Relaxed structures: SiSn

One point defect at a time was put into SiSn: Si vacancy (site 3 of 6); Si vacancy (site 6 of 6); O interstitial. The perfect cell has 24 atoms. Its lattice was held, and the atoms relaxed.

SiSn (Pmm2), relaxed in r2SCAN:
{"group": "Pmm2", "cell": {"a": 4.21, "b": 4.249, "c": 18.119}, "sites": [["Si", "1a", 0, 0, 0.0777], ["Si", "1a", 0, 0, 0.4118], ["Si", "1b", 0, 0.5, 0.0099], ["Si", "1c", 0.5, 0, 0.4809], ["Si", "1d", 0.5, 0.5, 0.2446], ["Si", "1d", 0.5, 0.5, 0.9408], ["Sn", "1a", 0, 0, 0.7593], ["Sn", "1b", 0, 0.5, 0.3282], ["Sn", "1b", 0, 0.5, 0.6628], ["Sn", "1c", 0.5, 0, 0.162], ["Sn", "1c", 0.5, 0, 0.8582], ["Sn", "1d", 0.5, 0.5, 0.5639]]}

A neutral Si vacancy (site 6 of 6) in SiSn (Pmm2), 24-atom cell, relaxed in r2SCAN:
23
Lattice="-4.2101 4.2492 0 -4.2101 -4.2492 0 4.2101 0 18.1185" pbc="T T T"
Si -2.105 2.125 0.15
Si -6.315 -0.09 1.327
Si -2.105 0.09 1.327
Sn -4.21 0 2.843
Sn 0 0 2.843
Si -4.198 -2.125 4.382
Si -4.222 2.125 4.382
Sn -2.105 -2.125 5.923
Sn -2.105 2.125 5.885
Si -6.315 -0.009 7.437
Si -2.105 0.009 7.437
Si -4.21 0 8.696
Si 0 0 8.696
Sn -0.002 -2.125 10.212
Sn 0.002 2.125 10.212
Sn -2.105 -2.125 12.032
Sn -2.105 2.125 12.011
Sn -2.105 0.003 13.794
Sn 2.105 -0.003 13.794
Sn -4.21 0 15.685
Sn 0 0 15.685
Si -0.02 -2.125 17.176
Si 0.02 2.125 17.176

A neutral O interstitial in SiSn (Pmm2), 24-atom cell, relaxed in r2SCAN:
25
Lattice="-4.2101 4.2492 0 -4.2101 -4.2492 0 4.2101 0 18.1185" pbc="T T T"
Si -2.093 -2.125 0.189
Si -2.38 2.125 0.327
Si -6.425 0.026 1.479
Si -2.215 -0.026 1.479
Sn -4.309 -0.034 2.993
Sn -0.099 0.034 2.993
Si -4.224 2.125 4.436
Si -4.259 -2.125 4.507
Sn -2.104 -2.125 5.944
Sn -2.146 2.125 5.992
Si -6.294 0.019 7.464
Si -2.084 -0.019 7.464
Si -4.174 -0.023 8.7
Si 0.036 0.023 8.7
Sn 0.124 -2.125 10.141
Sn -0.004 2.125 10.228
Sn -1.991 -2.125 11.851
Sn -2.078 2.125 12.05
Sn -1.806 -0.089 13.668
Sn 2.404 0.089 13.668
Sn -3.901 -0.101 15.439
Sn 0.309 0.101 15.439
Si 0.373 -2.125 16.737
Si -0.073 2.125 17.051
O -1.107 -2.125 17.431
